Relaxed structures: Pt4GeV

Biaxial strain was applied to Pt4GeV in the (0001) plane. Positive strain is tensile. Indices refer to the conventional cell of the ordered crystal (P-6m2). The atoms and the rest of the lattice relaxed, so that the only stress is the imposed one.

Pt4GeV (P-6m2), spin-polarized, relaxed in r2SCAN (VASP):
{"group": "P-6m2", "cell": {"a": 4.354, "c": 5.536}, "sites": [["Ge", "1c", "1/3", "2/3", 0], ["Pt", "1a", 0, 0, 0], ["Pt", "1d", "1/3", "2/3", 0.5], ["Pt", "2i", "2/3", "1/3", 0.2565], ["V", "1b", 0, 0, 0.5]]}

Pt4GeV (P-6m2), spin-polarized, relaxed in PBEsol (Quantum ESPRESSO):
{"group": "P-6m2", "cell": {"a": 4.326, "c": 5.483}, "sites": [["Ge", "1c", "1/3", "2/3", 0], ["Pt", "1a", 0, 0, 0], ["Pt", "1d", "1/3", "2/3", 0.5], ["Pt", "2i", "2/3", "1/3", 0.2576], ["V", "1b", 0, 0, 0.5]]}

Pt4GeV (P-6m2), spin-polarized, relaxed in AM05 (VASP):
{"group": "P-6m2", "cell": {"a": 4.321, "c": 5.462}, "sites": [["Ge", "1c", "1/3", "2/3", 0], ["Pt", "1a", 0, 0, 0], ["Pt", "1d", "1/3", "2/3", 0.5], ["Pt", "2i", "2/3", "1/3", 0.2579], ["V", "1b", 0, 0, 0.5]]}

Pt4GeV (P-6m2), -2.4% biaxial strain in the (0001) plane, spin-polarized, relaxed in r2SCAN (VASP):
{"group": "P-6m2", "cell": {"a": 4.249, "c": 5.687}, "sites": [["Ge", "1c", "1/3", "2/3", 0], ["Pt", "1a", 0, 0, 0], ["Pt", "1d", "1/3", "2/3", 0.5], ["Pt", "2i", "2/3", "1/3", 0.2582], ["V", "1b", 0, 0, 0.5]]}

Pt4GeV (P-6m2), -2.4% biaxial strain in the (0001) plane, spin-polarized, relaxed in PBEsol (Quantum ESPRESSO):
{"group": "P-6m2", "cell": {"a": 4.222, "c": 5.629}, "sites": [["Ge", "1c", "1/3", "2/3", 0], ["Pt", "1a", 0, 0, 0], ["Pt", "1d", "1/3", "2/3", 0.5], ["Pt", "2i", "2/3", "1/3", 0.2596], ["V", "1b", 0, 0, 0.5]]}

Pt4GeV (P-6m2), -2.4% biaxial strain in the (0001) plane, spin-polarized, relaxed in AM05 (VASP):
{"group": "P-6m2", "cell": {"a": 4.217, "c": 5.604}, "sites": [["Ge", "1c", "1/3", "2/3", 0], ["Pt", "1a", 0, 0, 0], ["Pt", "1d", "1/3", "2/3", 0.5], ["Pt", "2i", "2/3", "1/3", 0.2597], ["V", "1b", 0, 0, 0.5]]}

Pt4GeV (P-6m2), -1.2% biaxial strain in the (0001) plane, spin-polarized, relaxed in r2SCAN (VASP):
{"group": "P-6m2", "cell": {"a": 4.302, "c": 5.604}, "sites": [["Ge", "1c", "1/3", "2/3", 0], ["Pt", "1a", 0, 0, 0], ["Pt", "1d", "1/3", "2/3", 0.5], ["Pt", "2i", "2/3", "1/3", 0.2572], ["V", "1b", 0, 0, 0.5]]}

Pt4GeV (P-6m2), -1.2% biaxial strain in the (0001) plane, spin-polarized, relaxed in PBEsol (Quantum ESPRESSO):
{"group": "P-6m2", "cell": {"a": 4.274, "c": 5.55}, "sites": [["Ge", "1c", "1/3", "2/3", 0], ["Pt", "1a", 0, 0, 0], ["Pt", "1d", "1/3", "2/3", 0.5], ["Pt", "2i", "2/3", "1/3", 0.2585], ["V", "1b", 0, 0, 0.5]]}

Pt4GeV (P-6m2), -1.2% biaxial strain in the (0001) plane, spin-polarized, relaxed in AM05 (VASP):
{"group": "P-6m2", "cell": {"a": 4.269, "c": 5.526}, "sites": [["Ge", "1c", "1/3", "2/3", 0], ["Pt", "1a", 0, 0, 0], ["Pt", "1d", "1/3", "2/3", 0.5], ["Pt", "2i", "2/3", "1/3", 0.2587], ["V", "1b", 0, 0, 0.5]]}

Pt4GeV (P-6m2), +1.2% biaxial strain in the (0001) plane, spin-polarized, relaxed in r2SCAN (VASP):
{"group": "P-6m2", "cell": {"a": 4.406, "c": 5.479}, "sites": [["Ge", "1c", "1/3", "2/3", 0], ["Pt", "1a", 0, 0, 0], ["Pt", "1d", "1/3", "2/3", 0.5], ["Pt", "2i", "2/3", "1/3", 0.2559], ["V", "1b", 0, 0, 0.5]]}

Pt4GeV (P-6m2), +1.2% biaxial strain in the (0001) plane, spin-polarized, relaxed in PBEsol (Quantum ESPRESSO):
{"group": "P-6m2", "cell": {"a": 4.378, "c": 5.426}, "sites": [["Ge", "1c", "1/3", "2/3", 0], ["Pt", "1a", 0, 0, 0], ["Pt", "1d", "1/3", "2/3", 0.5], ["Pt", "2i", "2/3", "1/3", 0.2568], ["V", "1b", 0, 0, 0.5]]}

Pt4GeV (P-6m2), +1.2% biaxial strain in the (0001) plane, spin-polarized, relaxed in AM05 (VASP):
{"group": "P-6m2", "cell": {"a": 4.373, "c": 5.405}, "sites": [["Ge", "1c", "1/3", "2/3", 0], ["Pt", "1a", 0, 0, 0], ["Pt", "1d", "1/3", "2/3", 0.5], ["Pt", "2i", "2/3", "1/3", 0.2571], ["V", "1b", 0, 0, 0.5]]}

Pt4GeV (P-6m2), +2.4% biaxial strain in the (0001) plane, spin-polarized, relaxed in r2SCAN (VASP):
{"group": "P-6m2", "cell": {"a": 4.458, "c": 5.427}, "sites": [["Ge", "1c", "1/3", "2/3", 0], ["Pt", "1a", 0, 0, 0], ["Pt", "1d", "1/3", "2/3", 0.5], ["Pt", "2i", "2/3", "1/3", 0.2554], ["V", "1b", 0, 0, 0.5]]}

Pt4GeV (P-6m2), +2.4% biaxial strain in the (0001) plane, spin-polarized, relaxed in PBEsol (Quantum ESPRESSO):
{"group": "P-6m2", "cell": {"a": 4.429, "c": 5.375}, "sites": [["Ge", "1c", "1/3", "2/3", 0], ["Pt", "1a", 0, 0, 0], ["Pt", "1d", "1/3", "2/3", 0.5], ["Pt", "2i", "2/3", "1/3", 0.2561], ["V", "1b", 0, 0, 0.5]]}

Pt4GeV (P-6m2), +2.4% biaxial strain in the (0001) plane, spin-polarized, relaxed in AM05 (VASP):
{"group": "P-6m2", "cell": {"a": 4.424, "c": 5.356}, "sites": [["Ge", "1c", "1/3", "2/3", 0], ["Pt", "1a", 0, 0, 0], ["Pt", "1d", "1/3", "2/3", 0.5], ["Pt", "2i", "2/3", "1/3", 0.2565], ["V", "1b", 0, 0, 0.5]]}

Pt4GeV (P-6m2), +2.4% biaxial strain in the (0001) plane, other dimensions held, spin-polarized, relaxed in r2SCAN (VASP):
{"group": "P-6m2", "cell": {"a": 4.458, "c": 5.536}, "sites": [["Ge", "1c", "1/3", "2/3", 0], ["Pt", "1a", 0, 0, 0], ["Pt", "1d", "1/3", "2/3", 0.5], ["Pt", "2i", "2/3", "1/3", 0.2567], ["V", "1b", 0, 0, 0.5]]}

Pt4GeV (P-6m2), +2.4% biaxial strain in the (0001) plane, other dimensions held, spin-polarized, relaxed in PBEsol (Quantum ESPRESSO):
{"group": "P-6m2", "cell": {"a": 4.429, "c": 5.483}, "sites": [["Ge", "1c", "1/3", "2/3", 0], ["Pt", "1a", 0, 0, 0], ["Pt", "1d", "1/3", "2/3", 0.5], ["Pt", "2i", "2/3", "1/3", 0.2575], ["V", "1b", 0, 0, 0.5]]}

Pt4GeV (P-6m2), +2.4% biaxial strain in the (0001) plane, other dimensions held, spin-polarized, relaxed in AM05 (VASP):
{"group": "P-6m2", "cell": {"a": 4.424, "c": 5.461}, "sites": [["Ge", "1c", "1/3", "2/3", 0], ["Pt", "1a", 0, 0, 0], ["Pt", "1d", "1/3", "2/3", 0.5], ["Pt", "2i", "2/3", "1/3", 0.2577], ["V", "1b", 0, 0, 0.5]]}
